Relaxed structures: YLuO3

In YLuO3, a fraction x of the O atoms was replaced by S. Every composition used one cell of 10 atoms with 6 of these sites, and the atoms and the lattice relaxed.

Y2Lu2SO5 (C2), relaxed in PBE (VASP):
{"group": "C2", "cell": {"a": 10.133, "b": 5.996, "c": 6.68, "beta": 127.28}, "sites": [["Lu", "4c", 0.1031, 0.4896, 0.8488], ["O", "2a", 0, 0.683, 0], ["O", "4c", 0.1369, 0.3464, 0.4701], ["O", "4c", 0.1489, 0.1422, 0.0026], ["S", "2b", 0, 0.8073, 0.5], ["Y", "4c", 0.1284, 0.0267, 0.3081]]}

Y2Lu2S3O3 (C2), unstable to distortion according to a learned potential, relaxed in PBE (VASP):
{"group": "C2", "cell": {"a": 11.035, "b": 6.305, "c": 7.128, "beta": 125.17}, "sites": [["Lu", "4c", 0.0607, 0.5117, 0.8148], ["O", "2a", 0, 0.6799, 0], ["O", "4c", 0.1507, 0.349, 0.4426], ["S", "2b", 0, 0.7954, 0.5], ["S", "4c", 0.1562, 0.128, 0.9826], ["Y", "4c", 0.1389, 0.0236, 0.3332]]}

Y2Lu2S5O (C2), relaxed in PBE (VASP):
{"group": "C2", "cell": {"a": 11.676, "b": 6.553, "c": 6.877, "beta": 120.69}, "sites": [["Lu", "4c", 0.1069, 0.5166, 0.7876], ["O", "2b", 0, 0.787, 0.5], ["S", "2a", 0, 0.6941, 0], ["S", "4c", 0.1492, 0.1519, 0.9846], ["S", "4c", 0.1505, 0.3654, 0.4774], ["Y", "4c", 0.0888, 0.9756, 0.3308]]}

YLuS3 (R32), relaxed in PBE (VASP):
{"group": "R32", "cell": {"a": 6.83, "c": 18.398}, "sites": [["Lu", "6c", 0, 0, 0.4006], ["S", "9d", 0, 0.307, 0], ["S", "9e", 0, 0.7023, 0.5], ["Y", "6c", 0, 0, 0.1]]}
